Relaxed structures: RhCo3N

In RhCo3N, every N atom was replaced by C, O or P. Each began in the structure of RhCo3N, and the atoms and the lattice relaxed within its symmetry.

RhCo3N (Pm-3m), spin-polarized, relaxed in SCAN+rVV10 (VASP):
{"group": "Pm-3m", "cell": {"a": 3.745}, "sites": [["Co", "3c", 0, 0.5, 0.5], ["N", "1b", 0.5, 0.5, 0.5], ["Rh", "1a", 0, 0, 0]]}

RhCo3C (Pm-3m), spin-polarized, unstable to distortion according to a learned potential, relaxed in PBEsol (VASP):
{"group": "Pm-3m", "cell": {"a": 3.728}, "sites": [["C", "1b", 0.5, 0.5, 0.5], ["Co", "3c", 0, 0.5, 0.5], ["Rh", "1a", 0, 0, 0]]}

RhCo3C (Pm-3m), spin-polarized, unstable to distortion according to a learned potential, relaxed in r2SCAN (VASP) (doubtful):
{"group": "Pm-3m", "cell": {"a": 3.78}, "sites": [["C", "1b", 0.5, 0.5, 0.5], ["Co", "3c", 0, 0.5, 0.5], ["Rh", "1a", 0, 0, 0]]}

RhCo3C (Pm-3m), spin-polarized, unstable to distortion according to a learned potential, relaxed in SCAN+rVV10 (VASP) (doubtful):
{"group": "Pm-3m", "cell": {"a": 3.759}, "sites": [["C", "1b", 0.5, 0.5, 0.5], ["Co", "3c", 0, 0.5, 0.5], ["Rh", "1a", 0, 0, 0]]}

RhCo3O (Pm-3m), spin-polarized, relaxed in r2SCAN (VASP):
{"group": "Pm-3m", "cell": {"a": 3.834}, "sites": [["Co", "3c", 0, 0.5, 0.5], ["O", "1b", 0.5, 0.5, 0.5], ["Rh", "1a", 0, 0, 0]]}

RhCo3P (Pm-3m), spin-polarized, unstable to distortion according to a learned potential, relaxed in r2SCAN (VASP):
{"group": "Pm-3m", "cell": {"a": 4.086}, "sites": [["Co", "3c", 0, 0.5, 0.5], ["P", "1b", 0.5, 0.5, 0.5], ["Rh", "1a", 0, 0, 0]]}

RhCo3P (Pm-3m), spin-polarized, unstable to distortion according to a learned potential, relaxed in SCAN+rVV10 (VASP):
{"group": "Pm-3m", "cell": {"a": 4.056}, "sites": [["Co", "3c", 0, 0.5, 0.5], ["P", "1b", 0.5, 0.5, 0.5], ["Rh", "1a", 0, 0, 0]]}

RhCo3C (Pm-3m), held on the lattice of RhCo3N, spin-polarized, relaxed in PBEsol (VASP):
{"group": "Pm-3m", "cell": {"a": 3.729}, "sites": [["C", "1b", 0.5, 0.5, 0.5], ["Co", "3c", 0, 0.5, 0.5], ["Rh", "1a", 0, 0, 0]]}

RhCo3C (Pm-3m), held on the lattice of RhCo3N, spin-polarized, relaxed in r2SCAN (VASP) (doubtful):
{"group": "Pm-3m", "cell": {"a": 3.766}, "sites": [["C", "1b", 0.5, 0.5, 0.5], ["Co", "3c", 0, 0.5, 0.5], ["Rh", "1a", 0, 0, 0]]}

RhCo3C (Pm-3m), held on the lattice of RhCo3N, spin-polarized, relaxed in SCAN+rVV10 (VASP) (doubtful):
{"group": "Pm-3m", "cell": {"a": 3.745}, "sites": [["C", "1b", 0.5, 0.5, 0.5], ["Co", "3c", 0, 0.5, 0.5], ["Rh", "1a", 0, 0, 0]]}
